Relaxed structures: BaTaNb2O6

In BaTaNb2O6, every Ba atom was replaced by Ca, Sr or Pb. Each began in the structure of BaTaNb2O6, and the atoms and the lattice relaxed within its symmetry.

BaTaNb2O6 (Cm), unstable to distortion according to a learned potential, relaxed in LDA (VASP):
{"group": "Cm", "cell": {"a": 7.305, "b": 11.795, "c": 2.944, "beta": 90.12}, "sites": [["Ba", "2a", 0.0682, 0, 0.7298], ["Nb", "4b", 0.2345, 0.2624, 0.2291], ["O", "4b", 0.1572, 0.3921, 0.7334], ["O", "4b", 0.3234, 0.1082, 0.2305], ["O", "4b", 0.4875, 0.3109, 0.2292], ["Ta", "2a", 0.0264, 0.5, 0.2314]]}

CaTaNb2O6 (Amm2), relaxed in LDA (VASP):
{"group": "Amm2", "cell": {"a": 2.874, "b": 11.579, "c": 7.277}, "sites": [["Ca", "2a", 0, 0, 0.125], ["Nb", "4e", 0.5, 0.2375, 0.7316], ["O", "4d", 0, 0.1102, 0.6465], ["O", "4e", 0.5, 0.1048, 0.3136], ["O", "4e", 0.5, 0.1797, 0.9826], ["Ta", "2b", 0.5, 0, 0.5263]]}

SrTaNb2O6 (Amm2), relaxed in LDA (VASP):
{"group": "Amm2", "cell": {"a": 2.898, "b": 11.635, "c": 7.293}, "sites": [["Nb", "4e", 0.5, 0.2376, 0.7329], ["O", "4d", 0, 0.1091, 0.6516], ["O", "4e", 0.5, 0.1067, 0.319], ["O", "4e", 0.5, 0.1811, 0.9845], ["Sr", "2a", 0, 0, 0.0969], ["Ta", "2b", 0.5, 0, 0.527]]}

CaTaNb2O6 (Cm), held on the lattice of BaTaNb2O6, relaxed in LDA (VASP):
{"group": "Cm", "cell": {"a": 7.305, "b": 11.8, "c": 2.943, "beta": 90.03}, "sites": [["Ca", "2a", 0.1357, 0, 0.7306], ["Nb", "4b", 0.2293, 0.2622, 0.2314], ["O", "4b", 0.1456, 0.3903, 0.7297], ["O", "4b", 0.3132, 0.1049, 0.23], ["O", "4b", 0.481, 0.3149, 0.2314], ["Ta", "2a", 0.0262, 0.5, 0.2301]]}
